Trigonal FeBi2PbO6 from first principles

This crystal was modelled from FeBi2PbO6 (R3) by rearranging the Pb and Bi atoms into a pattern of space group R3.

VASP relaxed the cell in r2SCAN, with PBE PAW potentials (O, Fe, Pb_d, Bi_d), a 520 eV cutoff, Gaussian smearing of 0.1 eV. A copy was also relaxed with PBEsol (VASP) and the machine-learned potential PET-OMat-S.

Computing times, on virtual CPUs of a shared AMD EPYC server
Method | k-points | One run
r2SCAN (VASP) | 6×6×6 | not given
r2SCAN (GPAW) | 6×6×6 | 2.5 h on 8 CPUs
PBEsol (VASP) | 6×6×6 | not given
HSE06 (VASP) | 3×3×3 | not given
PET-OMat-S | n/a | under 1 s on 1 CPU
PBEsol+DMFT (w2dynamics) | 8×8×8 | not given
One run is the wall time to compute the 20-atom cell from scratch, at fixed geometry with those k-points, plus any analysis of its bands, orbitals and charges, which differs between methods. Semilocal runs correct the energies, forces and stresses of HSE06 (VASP) for a coarse k-mesh, and a single run's time leaves them out. DMFT's k-points and times are for primitive cells, which can have fewer atoms, and one run covers its bands and all the iterations of its loop.

The spins were started parallel, and another order may lie lower.

Property | Method and value
Formation energy (eV/atom) | r2SCAN gives −1.271
Spin moment per atom (μB) | r2SCAN gives 0.42, PBEsol gives 0.20
Volume per atom (Å³) | r2SCAN gives 14.49, PET-OMat-S gives 14.80
Bulk modulus (GPa) | PET-OMat-S gives 88

It has no band gap in r2SCAN. It has none in HSE06 either. Dynamical mean-field theory (PBEsol+DMFT in w2dynamics; U = 7.2 eV and J = 0.82 eV on Fe d; a static U of 8 eV on O p) describes the paramagnet at 600 K. Such results depend on U and J, and some true Mott insulators stay metals. The paramagnet is a metal whose carriers scatter off the localised d electrons of Fe, so no mass enhancement is given. It has unscreened d moments of up to 4.6 μB.

At 0 K, PET-OMat-S finds no imaginary vibration in a supercell of 80 atoms. In r2SCAN another ordering, of space group R3, lies 6 meV/atom lower.

Trigonal, R3 (No. 146, hexagonal axes), with a = 5.837 Å, c = 29.478 Å
O 9b (0.3256, 0.1049, 0.0591), 9b (0.0841, 0.3415, 0.2240), 9b (0.6038, 0.0477, 0.1379), 9b (0.2862, 0.2468, 0.3005)
Fe 3a (0, 0, 0.7549), 3a (0, 0, 0.2559)
Pb 3a (0, 0, 0.9986), 3a (0, 0, 0.3656)
Bi 3a (0, 0, 0.5034), 3a (0, 0, 0.6127), 3a (0, 0, 0.1085), 3a (0, 0, 0.8627)

Fe has 6 O at 1.96 to 2.11 Å; Bi has 6 O at 2.20 to 2.61 Å; Pb has 6 O at 2.22 to 2.70 Å.